Relaxed structures: In2GaAs3

The amount of Cd in In2GaAs3 was varied, by putting it in place of one In atom in cells of 30 and 12 atoms. In each cell the atoms and the lattice relaxed.

Cd substituting for In in In2GaAs3 (I-4m2), 10% Cd, relaxed in r2SCAN (VASP):
30
Lattice="-8.4096 -4.1938 0 -4.2138 8.4056 0 -2.0979 -6.2997 -8.9839" pbc="T T T"
As -10.501 -8.386 -7.624
As -10.522 -4.199 -7.624
As -6.306 -4.196 -7.633
As -10.511 0 -7.648
As -6.316 0.014 -7.648
In -8.406 -4.209 -6.053
In -4.207 -4.182 -6.053
In -12.598 0.031 -6.052
In -8.413 0.007 -6.06
In -4.228 -0.016 -6.052
As -8.418 -6.293 -4.489
As -8.433 -2.096 -4.488
As -4.195 -2.098 -4.489
As -8.393 2.111 -4.488
As -4.208 2.104 -4.495
In -6.301 -2.103 -2.955
In -10.525 2.118 -2.955
In -10.528 -2.101 -2.904
Cd -2.102 -2.099 -2.924
In -6.299 2.116 -2.904
As -10.521 0.025 -1.347
As -6.305 -0.011 -1.347
As -2.106 -0.007 -1.343
As -10.52 4.21 -1.346
As -6.311 4.215 -1.343
Ga -8.413 0.007 0
Ga -4.19 0.009 -0.006
Ga -0.018 0.017 -0.01
Ga -8.399 4.191 -0.01
Ga -4.227 4.199 -0.006

Cd substituting for In in In2GaAs3 (I-4m2), 10% Cd, relaxed in PBEsol (GPAW):
30
Lattice="-8.395 -4.1898 0 -4.2055 8.3956 0 -2.0948 -6.2927 -8.9315" pbc="T T T"
As -10.483 -8.378 -7.566
As -10.503 -4.195 -7.566
As -6.295 -4.191 -7.576
As -10.492 -0.001 -7.592
As -6.304 0.014 -7.592
In -8.391 -4.207 -6.011
In -4.2 -4.176 -6.011
In -12.576 0.031 -6.009
In -8.398 0.006 -6.019
In -4.221 -0.018 -6.009
As -8.415 -6.286 -4.454
As -8.42 -2.095 -4.463
As -4.176 -2.097 -4.454
As -8.377 2.108 -4.463
As -4.201 2.101 -4.469
In -10.51 -2.098 -2.889
In -6.291 -2.103 -2.945
Cd -2.098 -2.097 -2.908
In -10.506 2.115 -2.945
In -6.287 2.111 -2.889
As -10.503 0.027 -1.354
As -6.294 -0.014 -1.354
As -2.102 -0.016 -1.358
As -10.501 4.204 -1.353
As -6.299 4.219 -1.358
Ga -8.398 0.006 0
Ga -4.181 0.008 -0.006
Ga -0.018 0.018 -0.012
Ga -8.383 4.184 -0.012
Ga -4.22 4.194 -0.006

Cd substituting for In in In2GaAs3 (I-4m2), 10% Cd, relaxed in LDA (CP2K):
30
Lattice="-8.3318 -4.1533 0 -4.1766 8.3281 0 -2.0776 -6.2407 -8.8788" pbc="T T T"
As -10.415 0.001 -7.558
As -6.258 0.016 -7.558
As -10.403 -8.306 -7.533
As -10.425 -4.158 -7.533
As -6.248 -4.155 -7.542
In -8.328 -4.17 -5.981
In -4.167 -4.141 -5.981
In -12.482 0.034 -5.979
In -8.336 0.009 -5.989
In -4.19 -0.017 -5.979
As -8.352 -6.233 -4.427
As -8.357 -2.076 -4.436
As -4.143 -2.078 -4.427
As -8.315 2.093 -4.436
As -4.17 2.085 -4.443
In -10.432 -2.078 -2.869
In -6.244 -2.083 -2.925
Cd -2.082 -2.079 -2.887
In -10.429 2.1 -2.925
In -6.24 2.096 -2.869
As -10.425 0.029 -1.333
As -6.247 -0.012 -1.333
As -2.087 -0.016 -1.336
As -10.424 4.173 -1.334
As -6.254 4.186 -1.336
Ga -8.336 0.009 -0.001
Ga -4.151 0.009 -0.006
Ga -0.017 0.018 -0.013
Ga -8.323 4.152 -0.013
Ga -4.189 4.162 -0.006

Cd substituting for In in In2GaAs3 (I-4m2), 25% Cd, relaxed in r2SCAN (VASP):
12
Lattice="4.1623 -4.1639 0 4.1613 4.1628 0 2.0812 -2.0819 9.1292" pbc="T T T"
As 4.172 -2.077 1.367
As 4.152 2.076 1.367
In 2.081 -2.082 2.969
In 6.243 -2.082 2.989
As 2.091 -0.005 4.556
As 6.232 0.004 4.556
In 4.162 -4.164 6.149
Cd 4.162 -0.001 6.164
As 4.161 -2.077 7.771
As 8.325 -2.088 7.771
Ga 2.081 -2.082 9.126
Ga 6.243 -2.082 9.118

Cd substituting for In in In2GaAs3 (I-4m2), 25% Cd, relaxed in PBEsol (GPAW):
12
Lattice="4.1532 -4.1538 0 4.1511 4.1517 0 2.0766 -2.0769 9.0813" pbc="T T T"
As 4.161 -2.073 1.373
As 4.143 2.071 1.373
In 2.077 -2.077 2.962
In 6.229 -2.078 2.981
As 2.097 -0.005 4.542
As 6.207 0.003 4.542
In 4.153 -4.154 6.11
Cd 4.152 -0.001 6.129
As 4.152 -2.065 7.707
As 8.306 -2.091 7.707
Ga 2.077 -2.077 9.074
Ga 6.229 -2.078 9.068

Cd substituting for In in In2GaAs3 (I-4m2), 25% Cd, relaxed in LDA (CP2K):
12
Lattice="4.1211 -4.1239 0 4.119 4.1218 0 2.0606 -2.0619 9.0236" pbc="T T T"
As 4.13 -2.058 1.351
As 4.111 2.056 1.351
In 2.061 -2.062 2.939
In 6.181 -2.063 2.957
As 2.082 -0.006 4.513
As 6.159 0.003 4.513
In 4.121 -4.124 6.077
Cd 4.12 -0.001 6.096
As 4.12 -2.05 7.67
As 8.242 -2.076 7.67
Ga 2.061 -2.062 9.017
Ga 6.181 -2.063 9.01
